Relaxed structures: SnGe3Si8

In SnGe3Si8, a fraction x of the Ge atoms was replaced by C. Every composition used one cell of 12 atoms with 3 of these sites, and the atoms and the lattice relaxed.

SnGe3Si8 (Cm), relaxed in r2SCAN:
{"group": "Cm", "cell": {"a": 20.47, "b": 3.929, "c": 6.501, "beta": 90.02}, "sites": [["Ge", "2a", 0.1119, 0, 0.5676], ["Ge", "2a", 0.277, 0.5, 0.5668], ["Ge", "2a", 0.445, 0, 0.5366], ["Si", "2a", 0.0579, 0.5, 0.4341], ["Si", "2a", 0.0635, 0.5, 0.0698], ["Si", "2a", 0.1143, 0, 0.9429], ["Si", "2a", 0.2221, 0, 0.0657], ["Si", "2a", 0.2222, 0, 0.4349], ["Si", "2a", 0.2741, 0.5, 0.9415], ["Si", "2a", 0.3802, 0.5, 0.0718], ["Si", "2a", 0.3867, 0.5, 0.4312], ["Sn", "2a", 0.445, 0, 0.9371]]}

SnGe2CSi8 (Cm), relaxed in r2SCAN:
{"group": "Cm", "cell": {"a": 19.752, "b": 3.775, "c": 6.322, "beta": 90.27}, "sites": [["C", "2a", 0.4461, 0, 0.5273], ["Ge", "2a", 0.1045, 0, 0.5717], ["Ge", "2a", 0.2845, 0.5, 0.5687], ["Si", "2a", 0.0402, 0.5, 0.4468], ["Si", "2a", 0.058, 0.5, 0.0773], ["Si", "2a", 0.1121, 0, 0.9507], ["Si", "2a", 0.2217, 0, 0.4422], ["Si", "2a", 0.2221, 0, 0.0712], ["Si", "2a", 0.2768, 0.5, 0.9477], ["Si", "2a", 0.386, 0.5, 0.0706], ["Si", "2a", 0.4028, 0.5, 0.4435], ["Sn", "2a", 0.4453, 0, 0.8824]]}

SnGeC2Si8 (Cm), relaxed in r2SCAN:
{"group": "Cm", "cell": {"a": 19.049, "b": 3.605, "c": 6.136, "beta": 90.36}, "sites": [["C", "2a", 0.0649, 0.5, 0.4648], ["C", "2a", 0.2131, 0, 0.4397], ["Ge", "2a", 0.3902, 0.5, 0.4262], ["Si", "2a", 0.1145, 0, 0.5387], ["Si", "2a", 0.122, 0, 0.922], ["Si", "2a", 0.2222, 0, 0.1226], ["Si", "2a", 0.2593, 0.5, 0.5472], ["Si", "2a", 0.2696, 0.5, 0.9425], ["Si", "2a", 0.3841, 0.5, 0.0394], ["Si", "2a", 0.4408, 0, 0.9097], ["Si", "2a", 0.4647, 0, 0.5418], ["Sn", "2a", 0.0547, 0.5, 0.1054]]}

SnC3Si8 (Cm), unstable to distortion according to a learned potential, relaxed in PBE:
{"group": "Cm", "cell": {"a": 15.964, "b": 3.049, "c": 11.208, "beta": 130.93}, "sites": [["C", "2a", 0.0566, 0.5, 0.505], ["C", "2a", 0.2575, 0, 0.5775], ["C", "2a", 0.4044, 0.5, 0.5381], ["Si", "2a", 0.003, 0, 0.7611], ["Si", "2a", 0.127, 0, 0.5449], ["Si", "2a", 0.1429, 0.5, 0.2002], ["Si", "2a", 0.2553, 0, 0.1842], ["Si", "2a", 0.264, 0.5, 0.4825], ["Si", "2a", 0.4, 0, 0.7916], ["Si", "2a", 0.4222, 0, 0.4581], ["Si", "2a", 0.4451, 0, 0.0394], ["Sn", "2a", 0.2218, 0, 0.9175]]}

SnC3Si8 (Cm), unstable to distortion according to a learned potential, relaxed in r2SCAN:
{"group": "Cm", "cell": {"a": 15.852, "b": 3.038, "c": 11.134, "beta": 130.81}, "sites": [["C", "2a", 0.0956, 0.5, 0.4625], ["C", "2a", 0.2421, 0, 0.4219], ["C", "2a", 0.4433, 0.5, 0.4958], ["Si", "2a", 0.0549, 0, 0.9606], ["Si", "2a", 0.0776, 0, 0.5426], ["Si", "2a", 0.0993, 0, 0.208], ["Si", "2a", 0.2358, 0.5, 0.517], ["Si", "2a", 0.2453, 0, 0.8158], ["Si", "2a", 0.3571, 0.5, 0.7992], ["Si", "2a", 0.3731, 0, 0.4554], ["Si", "2a", 0.4972, 0, 0.2397], ["Sn", "2a", 0.2786, 0, 0.0815]]}
